Mg2Hf2Ti (I4/mmm)

The starting structure is a calculated one from the Alexandria database (agm005925145).

The geometry is from r2SCAN (our DFT code, 500 eV cutoff) under symmetry constraints. Single-point runs followed with the hybrid HSE06 (our DFT code). Values from PBEsol (our DFT code) follow a separate relaxation.

Computing times, on virtual CPUs of a shared AMD EPYC server
Method | k-points | One run
r2SCAN (our DFT code) | 13×13×13 | 2.4 min on 1 CPU
r2SCAN (VASP) | 13×13×13 | not given
PBEsol (our DFT code) | 13×13×13 | 85 s on 1 CPU
mBEEF (VASP) | 13×13×13 | not given
r2SCAN+SOC (our DFT code) | 13×13×13 | 2.4 min on 2 CPUs
HSE06 (our DFT code) | 12×12×12 | 88 s on 16 CPUs
One run is the wall time to compute the 5-atom cell from scratch, at fixed geometry with those k-points, plus any analysis of its bands, orbitals and charges, which differs between methods.

HSE06 tends to make a metal's bands too wide and its moments too large, so a GGA is often nearer to measurement. The density of states is a broadened average over interpolated bands, and can be 20% or more from the value at the Fermi level itself.

Formation energy (eV/atom): r2SCAN gives 0.021, PBEsol gives 0.016
Volume per atom (Å³): r2SCAN gives 21.23, PBEsol gives 20.70
Bulk modulus (GPa): PBEsol gives 72
Density of states at E_F (states/eV per atom): r2SCAN gives 0.65, HSE06 gives 0.51, PBEsol gives 0.71
Shear modulus (GPa): PBEsol gives 43
Debye temperature from elasticity (K): PBEsol gives 292
Highest phonon at Γ (cm⁻¹): PBEsol gives 247

It has no band gap in r2SCAN, and the states at the Fermi level are mainly Hf d and Ti d. It has none in HSE06 either. The machine-learned potential SevenNet-0 has no result, as it relaxes the parent to another structure.

At 0 K, PBEsol finds no imaginary vibration at the zone centre. In r2SCAN it is unstable against its elements.

data_Mg2Hf2Ti
_symmetry_space_group_name_H-M 'I4/mmm'
_symmetry_Int_Tables_number 139
_cell_length_a 3.021
_cell_length_b 3.021
_cell_length_c 23.258
_cell_angle_alpha 90
_cell_angle_beta 90
_cell_angle_gamma 90
loop_
_atom_site_label
_atom_site_fract_x
_atom_site_fract_y
_atom_site_fract_z
Mg1 0 0 0.1969
Ti1 0 0 0
Hf1 0 0 0.4107